BaCaCu8Sb4 (C2/m)

BaCaCu8Sb4 was built from BaCu4P2 (Cmmm) by replacing 50% of the Ba by Ca in an ordered pattern, then replacing P by Sb.

Structure relaxed by r2SCAN in the program VASP. Also run on that structure: the hybrid HSE06 (VASP). Relaxed separately: PBEsol (VASP) and the machine-learned potential MACE-MPA-0.

Computing times, on virtual CPUs of a shared Intel Xeon server
Method | k-points | One run
r2SCAN (VASP) | 6×6×4 | not given
r2SCAN (GPAW) | 6×6×4 | 9.1 min on 8 CPUs
PBEsol (VASP) | 6×6×4 | not given
r2SCAN-L (VASP) | 6×6×4 | not given
HSE06 (VASP) | 6×6×4 | not given
MACE-MPA-0 | n/a | under 1 s on 1 CPU
One run is the wall time to compute the 14-atom cell from scratch, at fixed geometry with those k-points, plus any analysis of its bands, orbitals and charges, which differs between methods. HSE06 (VASP) takes its exact exchange from every second k-point along each axis.

HSE06 tends to make a metal's bands too wide and its moments too large, so a GGA is often nearer to measurement. The density of states is a broadened average over interpolated bands, and can be 20% or more from the value at the Fermi level itself. The k-mesh alone can make changes of about 3% in the density of states, so its trend here is hardly resolved.

data_BaCaCu8Sb4
_symmetry_space_group_name_H-M 'C2/m'
_symmetry_Int_Tables_number 12
_cell_length_a 8.598
_cell_length_b 8.549
_cell_length_c 8.071
_cell_angle_alpha 90
_cell_angle_beta 107.87
_cell_angle_gamma 90
loop_
_atom_site_label
_atom_site_fract_x
_atom_site_fract_y
_atom_site_fract_z
Sb1 0.3013 0.2319 0.2277
Cu1 0.1249 0 0.6297
Cu2 0.3328 0 0.4556
Cu3 0.103 0.2216 0.4148
Ca1 0 0 0
Ba1 0 0.5 0

Property | r2SCAN | HSE06 | PBEsol | MACE-MPA-0
Formation energy (eV/atom) | −0.254 | n/a | −0.219 | −0.218
Volume per atom (Å³) | 20.17 | n/a | 19.36 | 20.59
Bulk modulus (GPa) | n/a | n/a | n/a | 50
Density of states within 0.4 eV of E_F (states/eV per atom) | 0.36 | 0.29 | 0.36 | n/a

It has no band gap in r2SCAN, and the states at the Fermi level are mainly Cu d and Sb p. It has none in HSE06 either.

At 0 K, MACE-MPA-0 finds a vibration that is very soft or unstable.